La6As3BiSb2 (C2/m)

La6As3BiSb2 was derived from La2AsBi (R-3m) by rearranging the As and Bi atoms into a pattern of space group P4/mmm, then replacing 66.7% of the Bi by Sb in an ordered pattern.

How was it computed?
Structure relaxed by PBEsol in the program VASP. Relaxed separately: the machine-learned potential SevenNet-l3i5.

Computing times, on virtual CPUs of a shared Intel Xeon server
Method | k-points | One run
PBEsol (VASP) | 5×5×4 | 3 min on 8 CPUs
HSE06 (VASP) | 3×3×2 | 11 min on 12 CPUs
SevenNet-l3i5 | n/a | under 1 s on 1 CPU
One run is the wall time to compute the 12-atom cell from scratch, at fixed geometry with those k-points, plus any analysis of its bands, orbitals and charges, which differs between methods.

The density of states is a broadened average over interpolated bands, and can be 20% or more from the value at the Fermi level itself.

What does the calculation predict?
Formation energy (eV/atom): PBEsol gives −1.311, SevenNet-l3i5 gives −1.346
Volume per atom (Å³): PBEsol gives 31.37, SevenNet-l3i5 gives 32.74
Bulk modulus (GPa): SevenNet-l3i5 gives 54
Density of states within 0.4 eV of E_F (states/eV per atom): PBEsol gives 0.20

It has no band gap in PBEsol, and the states at the Fermi level are mainly La d, As p and La f.

What is known of its stability?
At 0 K, SevenNet-l3i5 finds no imaginary vibration in a supercell of 48 atoms.

Where are the atoms?
Monoclinic, C2/m (No. 12), with a = 14.111 Å, b = 6.302 Å, c = 8.930 Å, β = 108.5°
As 2a (0, 0, 0), 4i (0.6667, 0, 0.333)
Sb 4i (0.3343, 0, 0.167)
Bi 2c (0, 0, 1/2)
La 4i (0.8322, 0, 0.164), 2d (0, 1/2, 1/2), 2b (0, 1/2, 0), 4i (0.1681, 0, 0.332)